Relaxed structures: Mo2P

In Mo2P, a fraction x of the P atoms was replaced by C. Every composition used one cell of 12 atoms with 4 of these sites, and the atoms and the lattice relaxed.

Mo2P (I4/mcm), relaxed in r2SCAN (our DFT code):
{"group": "I4/mcm", "cell": {"a": 5.754, "c": 5.065}, "sites": [["Mo", "8h", 0.1645, 0.3355, 0.5], ["P", "4a", 0, 0, 0.25]]}

Mo2P (I4/mcm), relaxed in r2SCAN+rVV10 (our DFT code):
{"group": "I4/mcm", "cell": {"a": 5.762, "c": 5.011}, "sites": [["Mo", "8h", 0.1634, 0.3366, 0.5], ["P", "4a", 0, 0, 0.25]]}

Mo8CP3 (P422), relaxed in PBEsol (Quantum ESPRESSO):
{"group": "P422", "cell": {"a": 5.589, "c": 5.098}, "sites": [["C", "1a", 0, 0, 0], ["Mo", "8p", 0.1626, 0.3222, 0.2363], ["P", "1b", 0, 0, 0.5], ["P", "1c", 0.5, 0.5, 0], ["P", "1d", 0.5, 0.5, 0.5]]}

Mo8CP3 (P422), relaxed in r2SCAN+rVV10 (our DFT code):
{"group": "P422", "cell": {"a": 5.605, "c": 5.135}, "sites": [["C", "1a", 0, 0, 0], ["Mo", "8p", 0.163, 0.3219, 0.236], ["P", "1b", 0, 0, 0.5], ["P", "1c", 0.5, 0.5, 0], ["P", "1d", 0.5, 0.5, 0.5]]}

Mo8CP3 (P422), relaxed in HSE06 (our DFT code):
{"group": "P422", "cell": {"a": 5.58, "c": 5.128}, "sites": [["C", "1a", 0, 0, 0], ["Mo", "8p", 0.1633, 0.3201, 0.2344], ["P", "1b", 0, 0, 0.5], ["P", "1c", 0.5, 0.5, 0], ["P", "1d", 0.5, 0.5, 0.5]]}

Mo4CP (I422), relaxed in r2SCAN (our DFT code):
{"group": "I422", "cell": {"a": 5.533, "c": 5.085}, "sites": [["C", "2a", 0, 0, 0], ["Mo", "8j", 0.1729, 0.3271, 0.25], ["P", "2b", 0, 0, 0.5]]}

Mo4CP (I422), relaxed in PBEsol (Quantum ESPRESSO):
{"group": "I422", "cell": {"a": 5.514, "c": 5.018}, "sites": [["C", "2a", 0, 0, 0], ["Mo", "8j", 0.1719, 0.3281, 0.25], ["P", "2b", 0, 0, 0.5]]}

Mo4CP (I422), relaxed in r2SCAN+rVV10 (our DFT code):
{"group": "I422", "cell": {"a": 5.528, "c": 5.063}, "sites": [["C", "2a", 0, 0, 0], ["Mo", "8j", 0.1726, 0.3274, 0.25], ["P", "2b", 0, 0, 0.5]]}

Mo4CP (I422), relaxed in HSE06 (our DFT code):
{"group": "I422", "cell": {"a": 5.503, "c": 5.052}, "sites": [["C", "2a", 0, 0, 0], ["Mo", "8j", 0.1741, 0.3259, 0.25], ["P", "2b", 0, 0, 0.5]]}

Mo8C3P (P422), unstable to distortion according to a learned potential, relaxed in PBEsol (Quantum ESPRESSO):
{"group": "P422", "cell": {"a": 5.367, "c": 5.038}, "sites": [["C", "1a", 0, 0, 0], ["C", "1c", 0.5, 0.5, 0], ["C", "1d", 0.5, 0.5, 0.5], ["Mo", "8p", 0.1835, 0.3338, 0.2404], ["P", "1b", 0, 0, 0.5]]}

Mo8C3P (P422), unstable to distortion according to a learned potential, relaxed in r2SCAN+rVV10 (our DFT code):
{"group": "P422", "cell": {"a": 5.377, "c": 5.098}, "sites": [["C", "1a", 0, 0, 0], ["C", "1c", 0.5, 0.5, 0], ["C", "1d", 0.5, 0.5, 0.5], ["Mo", "8p", 0.1836, 0.3331, 0.24], ["P", "1b", 0, 0, 0.5]]}

Mo8C3P (P422), unstable to distortion according to a learned potential, relaxed in HSE06 (our DFT code):
{"group": "P422", "cell": {"a": 5.341, "c": 5.107}, "sites": [["C", "1a", 0, 0, 0], ["C", "1c", 0.5, 0.5, 0], ["C", "1d", 0.5, 0.5, 0.5], ["Mo", "8p", 0.1845, 0.3324, 0.2389], ["P", "1b", 0, 0, 0.5]]}

Mo2C (I4/mcm), relaxed in r2SCAN+rVV10 (our DFT code):
{"group": "I4/mcm", "cell": {"a": 5.241, "c": 5.089}, "sites": [["C", "4a", 0, 0, 0.25], ["Mo", "8h", 0.1774, 0.3226, 0.5]]}
